Relaxed structures: AgSbSe3

Films of AgSbSe3 with (100) faces were cut to different thicknesses. Each has the bulk's composition, and bare surfaces. Indices refer to the conventional cell of the ordered crystal (C2/m). The in-plane lattice was held at the bulk's, and all atoms relaxed.

The (100) surface of AgSbSe3 (C2/m), 6.8 Å film, relaxed in r2SCAN:
10
Lattice="3.9431 0 0 0 10.0896 0 0 0 19.4845" pbc="T T F"
Se 1.972 5.092 7.245
Ag 0 3.663 8.047
Se 0 8.16 8.05
Se 1.972 2.098 8.488
Sb 1.972 6.839 9.255
Sb 0 0.518 10.23
Se 0 5.259 10.997
Ag 1.972 3.694 11.438
Se 1.972 9.288 11.435
Se 0 2.266 12.24

The (100) surface of AgSbSe3 (C2/m), 6.8 Å film, relaxed in PBEsol:
10
Lattice="3.9145 0 0 0 9.9436 0 0 0 19.4845" pbc="T T F"
Se 1.957 5.071 7.328
Ag 0 3.657 8.1
Se 0 8.031 8.097
Se 1.957 2.086 8.451
Sb 1.957 6.767 9.401
Sb 0 0.484 10.083
Se 0 5.165 11.034
Ag 1.957 3.594 11.384
Se 1.957 9.164 11.388
Se 0 2.181 12.156

The (100) surface of AgSbSe3 (C2/m), 13.6 Å film, relaxed in r2SCAN:
20
Lattice="3.9431 0 0 0 10.0896 0 0 0 26.2872" pbc="T T F"
Se 1.972 5.109 7.152
Se 0 8.64 7.995
Ag 0 3.751 8.172
Se 1.972 2.301 9.072
Sb 1.972 6.952 9.147
Sb 0 0.16 10.153
Se 0 5.771 10.702
Ag 1.972 3.888 11.284
Se 1.972 8.875 11.351
Se 0 3.454 13.02
Se 0 1.172 13.267
Se 1.972 5.84 14.937
Ag 1.972 0.737 15.004
Se 0 8.944 15.585
Sb 0 4.466 16.134
Sb 1.972 7.763 17.14
Se 1.972 2.324 17.215
Ag 0 0.875 18.115
Se 0 6.075 18.292
Se 1.972 9.607 19.136

The (100) surface of AgSbSe3 (C2/m), 13.6 Å film, relaxed in PBEsol:
20
Lattice="3.9145 0 0 0 9.9436 0 0 0 26.2872" pbc="T T F"
Se 1.957 4.945 7.276
Se 0 8.526 8.076
Ag 0 3.688 8.349
Sb 1.957 6.881 9.21
Se 1.957 2.286 9.266
Sb 0 0.173 10.299
Se 0 5.761 10.885
Ag 1.957 3.965 11.366
Se 1.957 8.689 11.461
Se 0 3.432 13.028
Se 0 1.127 13.259
Se 1.957 5.814 14.826
Ag 1.957 0.593 14.921
Se 0 8.742 15.402
Sb 0 4.386 15.988
Se 1.957 2.273 17.021
Sb 1.957 7.622 17.077
Ag 0 0.87 17.938
Se 0 5.977 18.211
Se 1.957 9.558 19.011

The (100) surface of AgSbSe3 (C2/m), 20.4 Å film, relaxed in r2SCAN:
30
Lattice="3.9431 0 0 0 10.0896 0 0 0 33.0898" pbc="T T F"
Se 1.972 5.079 7.113
Se 0 8.598 7.951
Ag 0 3.709 8.113
Se 1.972 2.246 8.992
Sb 1.972 6.903 9.123
Sb 0 0.112 10.077
Se 0 5.747 10.686
Ag 1.972 3.795 11.179
Se 1.972 8.848 11.305
Se 0 3.386 12.993
Se 0 1.1 13.295
Ag 1.972 0.498 14.928
Se 1.972 6.193 14.881
Sb 0 4.463 15.833
Se 0 9.347 16.303
Se 1.972 2.636 16.787
Sb 1.972 7.52 17.257
Ag 0 1.396 18.162
Se 0 5.79 18.209
Se 1.972 0.793 19.795
Se 1.972 8.597 20.097
Se 0 3.135 21.785
Ag 0 8.188 21.91
Se 1.972 6.236 22.404
Sb 1.972 1.781 23.012
Sb 0 5.08 23.967
Se 0 9.737 24.098
Ag 1.972 8.274 24.977
Se 1.972 3.385 25.138
Se 0 6.905 25.977

The (100) surface of AgSbSe3 (C2/m), 20.4 Å film, relaxed in PBEsol:
30
Lattice="3.9145 0 0 0 9.9436 0 0 0 33.0898" pbc="T T F"
Se 1.957 4.934 7.317
Se 0 8.495 8.134
Ag 0 3.651 8.358
Se 1.957 2.221 9.24
Sb 1.957 6.843 9.272
Sb 0 0.14 10.334
Se 0 5.732 10.94
Ag 1.957 3.873 11.313
Se 1.957 8.658 11.507
Se 0 3.364 13.026
Se 0 1.057 13.34
Ag 1.957 0.493 14.949
Se 1.957 6.115 14.864
Sb 0 4.404 15.831
Se 0 9.249 16.309
Se 1.957 2.56 16.78
Sb 1.957 7.405 17.259
Ag 0 1.373 18.141
Se 0 5.695 18.226
Se 1.957 0.809 19.75
Se 1.957 8.446 20.064
Se 0 3.152 21.583
Ag 0 7.937 21.777
Se 1.957 6.078 22.15
Sb 1.957 1.726 22.756
Sb 0 4.967 23.818
Se 0 9.588 23.85
Ag 1.957 8.159 24.732
Se 1.957 3.315 24.955
Se 0 6.876 25.772
